Relaxed structures: Sr5Mg

Films of Sr5Mg with (10-10) faces were cut to different thicknesses. Each has the bulk's composition, and bare surfaces. Indices refer to the conventional cell of the ordered crystal (P-62m). On the hexagonal axes of the simpler crystal in which Mg and Sr aren't told apart, (10-10) is of the type {11-20}. The in-plane lattice was held at the bulk's, and all atoms relaxed.

Sr5Mg (P-62m), relaxed in r2SCAN (VASP):
{"group": "P-62m", "cell": {"a": 7.15, "c": 6.676}, "sites": [["Mg", "1a", 0, 0, 0], ["Sr", "2c", "1/3", "2/3", 0], ["Sr", "3g", 0, 0.6828, 0.5]]}

Sr5Mg (P-62m), relaxed in BLYP (SIESTA):
{"group": "P-62m", "cell": {"a": 7.015, "c": 6.653}, "sites": [["Mg", "1a", 0, 0, 0], ["Sr", "2c", "1/3", "2/3", 0], ["Sr", "3g", 0, 0.6783, 0.5]]}

The (10-10) surface of Sr5Mg (P-62m), 6.1 Å film, relaxed in r2SCAN (VASP):
6
Lattice="7.1502 0 0 0 6.677 0 0 0 17.0344" pbc="T T F"
Sr 6.756 0 6.411
Sr 2.709 3.339 6.482
Mg 3.52 0 8.517
Sr 6.15 3.339 8.517
Sr 6.756 0 10.623
Sr 2.709 3.339 10.553

The (10-10) surface of Sr5Mg (P-62m), 6.1 Å film, relaxed in PBEsol (GPAW):
6
Lattice="6.9877 0 0 0 6.5441 0 0 0 17.0344" pbc="T T F"
Sr 6.622 0 6.463
Sr 2.634 3.272 6.525
Mg 3.436 0 8.517
Sr 6.002 3.272 8.517
Sr 2.634 3.272 10.509
Sr 6.622 0 10.571

The (10-10) surface of Sr5Mg (P-62m), 6.1 Å film, relaxed in BLYP (SIESTA):
6
Lattice="7.0146 0 0 0 6.654 0 0 0 17.0344" pbc="T T F"
Sr 6.704 0 6.495
Sr 2.543 3.327 6.55
Mg 3.63 0 8.517
Sr 5.934 3.327 8.517
Sr 6.704 0 10.54
Sr 2.543 3.327 10.484

The (10-10) surface of Sr5Mg (P-62m), 12.1 Å film, relaxed in r2SCAN (VASP):
12
Lattice="7.1502 0 0 0 6.677 0 0 0 23.0861" pbc="T T F"
Sr 6.438 0 6.132
Sr 2.522 3.339 6.428
Sr 5.986 3.339 8.464
Mg 3.721 0 8.656
Sr 0.157 0 10.338
Sr 2.627 3.339 10.426
Sr 3.732 0 12.748
Sr 6.202 3.339 12.661
Mg 0.145 0 14.43
Sr 2.411 3.339 14.622
Sr 6.097 3.339 16.658
Sr 2.863 0 16.954

The (10-10) surface of Sr5Mg (P-62m), 12.1 Å film, relaxed in PBEsol (GPAW):
12
Lattice="6.9877 0 0 0 6.5441 0 0 0 23.0861" pbc="T T F"
Sr 6.331 0 6.266
Sr 2.472 3.272 6.551
Sr 5.855 3.272 8.549
Mg 3.618 0 8.719
Sr 0.147 0 10.374
Sr 2.54 3.272 10.466
Sr 6.034 3.272 12.62
Sr 3.641 0 12.712
Mg 0.124 0 14.367
Sr 2.362 3.272 14.537
Sr 5.965 3.272 16.535
Sr 2.837 0 16.82

The (10-10) surface of Sr5Mg (P-62m), 12.1 Å film, relaxed in BLYP (SIESTA):
12
Lattice="7.0146 0 0 0 6.654 0 0 0 23.0861" pbc="T T F"
Sr 6.127 0 6.221
Sr 2.379 3.327 6.708
Sr 5.841 3.327 8.542
Mg 3.812 0 8.906
Sr 0.334 0 10.21
Sr 2.55 3.327 10.59
Sr 6.057 3.327 12.496
Sr 3.842 0 12.876
Mg 0.305 0 14.18
Sr 2.334 3.327 14.544
Sr 5.886 3.327 16.378
Sr 2.62 0 16.865

The (10-10) surface of Sr5Mg (P-62m), 18.2 Å film, relaxed in r2SCAN (VASP):
18
Lattice="7.1502 0 0 0 6.677 0 0 0 29.1377" pbc="T T F"
Sr 6.409 0 6.05
Sr 2.455 3.339 6.312
Sr 5.913 3.339 8.382
Mg 3.649 0 8.544
Sr 0.096 0 10.233
Sr 2.553 3.339 10.309
Sr 3.667 0 12.49
Sr 6.162 3.339 12.59
Mg 0.131 0 14.569
Sr 2.416 3.339 14.569
Sr 6.162 3.339 16.548
Sr 3.667 0 16.648
Sr 2.553 3.339 18.829
Sr 0.096 0 18.905
Mg 3.649 0 20.594
Sr 5.913 3.339 20.756
Sr 2.455 3.339 22.826
Sr 6.409 0 23.088

The (10-10) surface of Sr5Mg (P-62m), 18.2 Å film, relaxed in PBEsol (GPAW):
18
Lattice="6.9877 0 0 0 6.5441 0 0 0 29.1377" pbc="T T F"
Sr 6.294 0 6.266
Sr 2.41 3.272 6.53
Sr 5.788 3.272 8.556
Mg 3.552 0 8.694
Sr 0.093 0 10.354
Sr 2.472 3.272 10.446
Sr 3.587 0 12.547
Sr 6 3.272 12.633
Mg 0.134 0 14.569
Sr 2.363 3.272 14.569
Sr 6 3.272 16.504
Sr 3.587 0 16.591
Sr 2.472 3.272 18.692
Sr 0.093 0 18.784
Mg 3.552 0 20.444
Sr 5.788 3.272 20.582
Sr 2.41 3.272 22.607
Sr 6.294 0 22.872

The (10-10) surface of Sr5Mg (P-62m), 18.2 Å film, relaxed in BLYP (SIESTA):
18
Lattice="7.0146 0 0 0 6.654 0 0 0 29.1377" pbc="T T F"
Sr 6.09 0 6.227
Sr 2.279 3.327 6.693
Sr 5.745 3.327 8.593
Mg 3.664 0 8.807
Sr 0.22 0 10.218
Sr 2.466 3.327 10.564
Sr 3.702 0 12.563
Sr 6.047 3.327 12.625
Mg 0.283 0 14.569
Sr 2.425 3.327 14.569
Sr 6.047 3.327 16.513
Sr 3.702 0 16.574
Sr 2.466 3.327 18.574
Sr 0.22 0 18.92
Mg 3.664 0 20.331
Sr 5.745 3.327 20.544
Sr 2.279 3.327 22.444
Sr 6.09 0 22.911
